Computed properties of Pt2CoNiGe2 (P-4m2)

This crystal was derived from PtNiGe (P4/nmm) by replacing 50% of the Ni by Pd in an ordered pattern, then replacing Pd by Co.

How was it computed?
PBEsol: plane-wave DFT (Quantum ESPRESSO), gave the structure
HSE06: hybrid DFT (VASP), at the PBEsol geometry
MACE-MPA-0: machine-learned potential, relaxed for itself
r2SCAN: meta-GGA DFT (VASP), relaxed for itself

Computing times, on virtual CPUs of a shared Intel Xeon server
Method | k-points | One run
PBEsol (Quantum ESPRESSO) | 10×10×6 | 90 s on 6 CPUs
v2-sregTM (VASP) | 10×10×6 | not given
r2SCAN (VASP) | 10×10×6 | not given
HSE06 (VASP) | 8×8×6 | not given
HSEsol (VASP) | 8×8×6 | not given
MACE-MPA-0 | n/a | under 1 s on 1 CPU
One run is the wall time to compute the 6-atom cell from scratch, at fixed geometry with those k-points, plus any analysis of its bands, orbitals and charges, which differs between methods. HSE06 (VASP) takes its exact exchange from every second k-point along each axis. HSEsol (VASP) takes its exact exchange from every second k-point along each axis.

The properties listed below are for a state with no moment on Co or Ni. HSE06 tends to make a metal's bands too wide and its moments too large, so a GGA is often nearer to measurement. The density of states is a broadened average over interpolated bands, and can be 20% or more from the value at the Fermi level itself.

Where are the atoms?
The crystal is tetragonal (P-4m2). Its primitive cell in POSCAR format:
Pt2CoNiGe2
1.0
0 -3.6073 0
3.6073 0 0
0 0 6.1355
Co Ni Ge Pt
1 1 2 2
Direct
0 0 0
0.5 0.5 0
0 0.5 0.7575
0.5 0 0.2425
0 0.5 0.3602
0.5 0 0.6398

What does the calculation predict?
Property | Method and value
Formation energy (eV/atom) | PBEsol gives −0.349, MACE-MPA-0 gives −0.309, r2SCAN gives −0.285
Volume per atom (Å³) | PBEsol gives 13.31, MACE-MPA-0 gives 13.91, r2SCAN gives 13.52
Density of states at E_F (states/eV per atom) | PBEsol gives 0.45, HSE06 gives 0.26, r2SCAN gives 0.43

It has no band gap in PBEsol, and the states at the Fermi level are mainly Co d and Pt d. It has none in HSE06 or HSEsol either.

What is known of its stability?
At 0 K, MACE-MPA-0 finds it unstable against strain.